SbAlSe2Te (R3m)

This crystal was derived from SbGaSe2Te (R3m; itself made from Sb2Se2Te by substitution) by replacing Ga by Sc, then replacing Sc by Al.

We optimised the atoms and lattice with plane-wave PBE+D3(BJ) in our DFT code, keeping the symmetry. We then ran the hybrid HSE06 (VASP) on the result. For comparison we relaxed it with the machine-learned potential PET-OMAD-S+D3(BJ) and LDA (GPAW).

Computing times, on virtual CPUs of a shared Intel Xeon (Granite Rapids) server
Method | k-points | One run
PBE+D3(BJ) (our DFT code) | 7×7×7 | 58 s on 1 CPU
LDA (GPAW) | 7×7×7 | not given
HSE06 (VASP) | 4×4×4 | not given
PET-OMAD-S+D3(BJ) | n/a | under 1 s on 1 CPU
One run is the wall time to compute the 5-atom cell from scratch, at fixed geometry with those k-points, plus any analysis of its bands, orbitals and charges, which differs between methods.

The HSE06 k-mesh misses a band edge, which was reached by a step of 0.13 eV along the PBE+D3(BJ) bands. Spin-orbit coupling is left out of the properties listed below, though the crystal holds Te.

The crystal is trigonal, R3m (No. 160, hexagonal axes), with a = 3.948 Å, c = 28.163 Å. Its sites are Al 3a (0, 0, 0.5991); Se 3a (0, 0, 0.9867), 3a (0, 0, 0.7796); Sb 3a (0, 0, 0.3906); Te 3a (0, 0, 0.2149). Al has 3 Se at 2.74 and 3 Te at 2.69 Å; Sb has 6 Se at 2.77 to 3.02 Å.

At 0 K, PBE+D3(BJ) finds no imaginary vibration at the zone centre.

Property | PBE+D3(BJ) | HSE06 | PET-OMAD-S+D3(BJ) | LDA
Band gap (eV) | 0.29 | 0.52 | n/a | 0.20
Formation energy (eV/atom) | −0.373 | n/a | −0.364 | −0.377
Volume per atom (Å³) | 25.34 | n/a | 23.89 | 24.57
Bulk modulus (GPa) | 38 | n/a | 49 | n/a
Shear modulus (GPa) | 18 | n/a | 22 | n/a
Highest TO phonon at Γ (cm⁻¹) | 303 | n/a | 300 | n/a